Relaxed structures: Zn4SeSTe2

The Se and Te atoms of Zn4SeSTe2 were arranged in different patterns on the sites that they share. All patterns used one cell of 16 atoms with 6 of these sites, and the atoms and the lattice relaxed.

Zn4SeSTe2 (C2), relaxed in HSE06 (VASP):
{"group": "C2", "cell": {"a": 8.277, "b": 11.672, "c": 5.853, "beta": 134.99}, "sites": [["S", "2b", 0, 0.25, 0.5], ["Se", "2a", 0, 0.5, 0], ["Te", "2a", 0, 0, 0], ["Te", "2b", 0, 0.75, 0.5], ["Zn", "4c", 0.2184, 0.3719, 0.96], ["Zn", "4c", 0.2417, 0.1281, 0.5233]]}

Zn4SeSTe2 (C2), relaxed in PBEsol (VASP):
{"group": "C2", "cell": {"a": 8.182, "b": 11.527, "c": 5.786, "beta": 134.99}, "sites": [["S", "2b", 0, 0.2501, 0.5], ["Se", "2a", 0, 0.5, 0], ["Te", "2a", 0, 0, 0], ["Te", "2b", 0, 0.7499, 0.5], ["Zn", "4c", 0.2179, 0.3717, 0.9593], ["Zn", "4c", 0.241, 0.1283, 0.5234]]}

Zn4SeSTe2 (C2), relaxed in r2SCAN (VASP):
{"group": "C2", "cell": {"a": 8.228, "b": 11.607, "c": 5.821, "beta": 134.96}, "sites": [["S", "2b", 0, 0.2502, 0.5], ["Se", "2a", 0, 0.4999, 0], ["Te", "2a", 0, 0.0001, 0], ["Te", "2b", 0, 0.7496, 0.5], ["Zn", "4c", 0.2187, 0.3718, 0.4769], ["Zn", "4c", 0.2412, 0.1283, 0.9583]]}

Zn4SeSTe2 (Fmm2), relaxed in HSE06 (VASP):
{"group": "Fmm2", "cell": {"a": 8.291, "b": 8.295, "c": 11.666}, "sites": [["S", "4a", 0, 0, 0.7383], ["Se", "4a", 0, 0, 0.2382], ["Te", "8b", 0.25, 0.25, 0.4883], ["Zn", "8c", 0, 0.2414, 0.6255], ["Zn", "8d", 0.2414, 0, 0.8511]]}

Zn4SeSTe2 (Fmm2), relaxed in PBEsol (VASP):
{"group": "Fmm2", "cell": {"a": 8.199, "b": 8.203, "c": 11.523}, "sites": [["S", "4a", 0, 0, 0.7383], ["Se", "4a", 0, 0, 0.2383], ["Te", "8b", 0.25, 0.25, 0.4883], ["Zn", "8c", 0, 0.241, 0.6258], ["Zn", "8d", 0.2409, 0, 0.8508]]}

Zn4SeSTe2 (Fmm2), relaxed in r2SCAN (VASP):
{"group": "Fmm2", "cell": {"a": 8.253, "b": 8.261, "c": 11.588}, "sites": [["S", "4a", 0, 0, 0.7382], ["Se", "4a", 0, 0, 0.2383], ["Te", "8b", 0.25, 0.25, 0.4882], ["Zn", "8c", 0, 0.2413, 0.6257], ["Zn", "8d", 0.2409, 0, 0.851]]}

Zn4SeSTe2 (Aem2), relaxed in HSE06 (VASP):
{"group": "Aem2", "cell": {"a": 8.286, "b": 8.281, "c": 11.658}, "sites": [["S", "4c", 0.2609, 0.25, 0.2499], ["Se", "4b", 0.5, 0, 0.5], ["Te", "4a", 0, 0, 0.4998], ["Te", "4c", 0.2545, 0.25, 0.7497], ["Zn", "4c", 0.0238, 0.25, 0.137], ["Zn", "4c", 0.4838, 0.25, 0.1198], ["Zn", "8d", 0.2629, 0.0197, 0.3718]]}

Zn4SeSTe2 (Aem2), relaxed in r2SCAN (VASP):
{"group": "Aem2", "cell": {"a": 8.239, "b": 8.237, "c": 11.594}, "sites": [["S", "4c", 0.2608, 0.25, 0.2501], ["Se", "4b", 0.5, 0, 0.4999], ["Te", "4a", 0, 0, 0.0001], ["Te", "4c", 0.255, 0.25, 0.7496], ["Zn", "4c", 0.0241, 0.25, 0.1374], ["Zn", "4c", 0.4826, 0.25, 0.1196], ["Zn", "8d", 0.2625, 0.0198, 0.3717]]}

Zn4SeSTe2 (Ama2), relaxed in PBEsol (VASP):
{"group": "Ama2", "cell": {"a": 8.192, "b": 8.186, "c": 11.539}, "sites": [["S", "4b", 0.25, 0.2471, 0.2497], ["Se", "4a", 0, 0, 0.4999], ["Te", "4a", 0, 0, 0.0004], ["Te", "4b", 0.25, 0.2496, 0.7501], ["Zn", "4b", 0.25, 0.0181, 0.377], ["Zn", "4b", 0.25, 0.4769, 0.3662], ["Zn", "8c", 0.0202, 0.26, 0.1283]]}

Zn4SeSTe2 (Ama2), relaxed in r2SCAN (VASP):
{"group": "Ama2", "cell": {"a": 8.241, "b": 8.235, "c": 11.62}, "sites": [["S", "4b", 0.25, 0.2476, 0.2498], ["Se", "4a", 0, 0, 0.4998], ["Te", "4a", 0, 0, 0.0005], ["Te", "4b", 0.25, 0.2492, 0.75], ["Zn", "4b", 0.25, 0.0175, 0.3768], ["Zn", "4b", 0.25, 0.4771, 0.3665], ["Zn", "8c", 0.0201, 0.2603, 0.1283]]}
